Relaxed structures: Pb3S2Se

In Pb3S2Se, one S atom in 12 (site 3 of 3) was replaced by P, As or Br. All runs used one cell of 36 atoms, in which the atoms and the lattice relaxed.

P substituting for S (site 3 of 3) in Pb3S2Se (P-1), 1 in 12, relaxed in r2SCAN:
{"group": "P-1", "cell": {"a": 9.527, "b": 11.247, "c": 11.276, "alpha": 64.78, "beta": 85.19, "gamma": 65.18}, "sites": [["P", "1c", 0, 0.5, 0], ["Pb", "2i", 0.0024, 0.7454, 0.7579], ["Pb", "2i", 0.1019, 0.3116, 0.869], ["Pb", "2i", 0.1128, 0.811, 0.3607], ["Pb", "2i", 0.2191, 0.8575, 0.9733], ["Pb", "2i", 0.2297, 0.3587, 0.4678], ["Pb", "2i", 0.321, 0.423, 0.0811], ["Pb", "2i", 0.3316, 0.9148, 0.5835], ["Pb", "2i", 0.4379, 0.9739, 0.2001], ["Pb", "2i", 0.4491, 0.4755, 0.6934], ["S", "1b", 0, 0, 0.5], ["S", "2i", 0.1117, 0.054, 0.1105], ["S", "2i", 0.2215, 0.6128, 0.2228], ["S", "2i", 0.3256, 0.669, 0.8326], ["S", "2i", 0.3368, 0.1658, 0.3346], ["S", "2i", 0.4457, 0.7192, 0.4422], ["Se", "2i", 0.1111, 0.5558, 0.6108], ["Se", "2i", 0.2235, 0.109, 0.7205], ["Se", "2i", 0.4449, 0.2222, 0.9443]]}

P substituting for S (site 3 of 3) in Pb3S2Se (P-1), 1 in 12, relaxed in PBEsol:
{"group": "P-1", "cell": {"a": 9.408, "b": 11.108, "c": 11.142, "alpha": 64.82, "beta": 85.2, "gamma": 65.18}, "sites": [["P", "1c", 0, 0.5, 0], ["Pb", "2i", 0.0009, 0.746, 0.7577], ["Pb", "2i", 0.1017, 0.3112, 0.8688], ["Pb", "2i", 0.1133, 0.8106, 0.3604], ["Pb", "2i", 0.2189, 0.8578, 0.9732], ["Pb", "2i", 0.2301, 0.3588, 0.4676], ["Pb", "2i", 0.3224, 0.4231, 0.0814], ["Pb", "2i", 0.3312, 0.9148, 0.5825], ["Pb", "2i", 0.438, 0.9736, 0.2001], ["Pb", "2i", 0.4484, 0.4765, 0.6938], ["S", "1b", 0, 0, 0.5], ["S", "2i", 0.1123, 0.0532, 0.1098], ["S", "2i", 0.2214, 0.6131, 0.2235], ["S", "2i", 0.3286, 0.6678, 0.8327], ["S", "2i", 0.3356, 0.1658, 0.3346], ["S", "2i", 0.4454, 0.7198, 0.4426], ["Se", "2i", 0.111, 0.5557, 0.6107], ["Se", "2i", 0.223, 0.11, 0.7215], ["Se", "2i", 0.4449, 0.222, 0.9442]]}

As substituting for S (site 3 of 3) in Pb3S2Se (P-1), 1 in 12, relaxed in r2SCAN:
{"group": "P-1", "cell": {"a": 9.544, "b": 11.27, "c": 11.29, "alpha": 64.73, "beta": 85.21, "gamma": 65.18}, "sites": [["As", "1c", 0, 0.5, 0], ["Pb", "2i", 0.0034, 0.749, 0.7542], ["Pb", "2i", 0.1038, 0.3078, 0.8666], ["Pb", "2i", 0.1139, 0.8097, 0.3601], ["Pb", "2i", 0.2187, 0.8576, 0.9736], ["Pb", "2i", 0.2295, 0.3591, 0.4675], ["Pb", "2i", 0.3268, 0.4209, 0.0831], ["Pb", "2i", 0.3336, 0.9141, 0.5834], ["Pb", "2i", 0.4371, 0.9742, 0.1996], ["Pb", "2i", 0.4485, 0.4749, 0.6928], ["S", "1b", 0, 0, 0.5], ["S", "2i", 0.1119, 0.0533, 0.1109], ["S", "2i", 0.2219, 0.613, 0.223], ["S", "2i", 0.3245, 0.6701, 0.8316], ["S", "2i", 0.3373, 0.1661, 0.3347], ["S", "2i", 0.446, 0.7189, 0.4419], ["Se", "2i", 0.1107, 0.556, 0.6107], ["Se", "2i", 0.2243, 0.1079, 0.7196], ["Se", "2i", 0.4456, 0.2219, 0.9442]]}

As substituting for S (site 3 of 3) in Pb3S2Se (P-1), 1 in 12, relaxed in PBEsol:
{"group": "P-1", "cell": {"a": 9.424, "b": 11.13, "c": 11.156, "alpha": 64.79, "beta": 85.22, "gamma": 65.18}, "sites": [["As", "1c", 0, 0.5, 0], ["Pb", "2i", 0.0011, 0.75, 0.7537], ["Pb", "2i", 0.1038, 0.3074, 0.8664], ["Pb", "2i", 0.1143, 0.8095, 0.3599], ["Pb", "2i", 0.2184, 0.8576, 0.9735], ["Pb", "2i", 0.2298, 0.3593, 0.4673], ["Pb", "2i", 0.3283, 0.4214, 0.083], ["Pb", "2i", 0.3331, 0.9143, 0.582], ["Pb", "2i", 0.4374, 0.974, 0.1996], ["Pb", "2i", 0.4478, 0.4761, 0.6933], ["S", "1b", 0, 0, 0.5], ["S", "2i", 0.1124, 0.0526, 0.1103], ["S", "2i", 0.2221, 0.6133, 0.2237], ["S", "2i", 0.3272, 0.6683, 0.8322], ["S", "2i", 0.336, 0.1655, 0.3351], ["S", "2i", 0.4456, 0.7195, 0.4424], ["Se", "2i", 0.1105, 0.5558, 0.6106], ["Se", "2i", 0.224, 0.1087, 0.7204], ["Se", "2i", 0.4454, 0.2218, 0.9441]]}

Br substituting for S (site 3 of 3) in Pb3S2Se (P-1), 1 in 12, relaxed in r2SCAN:
{"group": "P-1", "cell": {"a": 9.607, "b": 11.343, "c": 11.347, "alpha": 111.02, "beta": 94.63, "gamma": 114.85}, "sites": [["Br", "1a", 0, 0, 0], ["Pb", "2i", 0.0898, 0.8624, 0.5338], ["Pb", "2i", 0.0903, 0.5264, 0.1971], ["Pb", "2i", 0.095, 0.2081, 0.8567], ["Pb", "2i", 0.2482, 0.5888, 0.5793], ["Pb", "2i", 0.265, 0.2695, 0.2654], ["Pb", "2i", 0.2663, 0.9106, 0.9078], ["Pb", "2i", 0.4197, 0.9733, 0.308], ["Pb", "2i", 0.4232, 0.3031, 0.6423], ["Pb", "2i", 0.4263, 0.6426, 0.9758], ["S", "1h", 0.5, 0.5, 0.5], ["S", "2i", 0.0011, 0.3343, 0.3342], ["S", "2i", 0.3341, 0.7789, 0.4442], ["S", "2i", 0.3349, 0.4475, 0.1103], ["S", "2i", 0.3351, 0.1129, 0.7762], ["S", "2i", 0.4988, 0.1655, 0.1671], ["Se", "2i", 0.1665, 0.0569, 0.3877], ["Se", "2i", 0.1672, 0.7231, 0.0543], ["Se", "2i", 0.1684, 0.392, 0.7201]]}

Br substituting for S (site 3 of 3) in Pb3S2Se (P-1), 1 in 12, relaxed in PBEsol:
{"group": "P-1", "cell": {"a": 9.485, "b": 11.195, "c": 11.206, "alpha": 110.99, "beta": 94.65, "gamma": 114.81}, "sites": [["Br", "1a", 0, 0, 0], ["Pb", "2i", 0.0901, 0.8623, 0.5336], ["Pb", "2i", 0.0904, 0.5268, 0.1974], ["Pb", "2i", 0.0954, 0.2077, 0.8571], ["Pb", "2i", 0.2489, 0.589, 0.5791], ["Pb", "2i", 0.2643, 0.2686, 0.2635], ["Pb", "2i", 0.2658, 0.9112, 0.9073], ["Pb", "2i", 0.4203, 0.9735, 0.3081], ["Pb", "2i", 0.4232, 0.304, 0.6417], ["Pb", "2i", 0.4258, 0.6427, 0.9755], ["S", "1h", 0.5, 0.5, 0.5], ["S", "2i", 0.0002, 0.6663, 0.6664], ["S", "2i", 0.3343, 0.7797, 0.4437], ["S", "2i", 0.3344, 0.1124, 0.7766], ["S", "2i", 0.3346, 0.4468, 0.1104], ["S", "2i", 0.4974, 0.1667, 0.1675], ["Se", "2i", 0.1663, 0.0566, 0.3876], ["Se", "2i", 0.167, 0.7231, 0.0544], ["Se", "2i", 0.169, 0.3931, 0.7195]]}
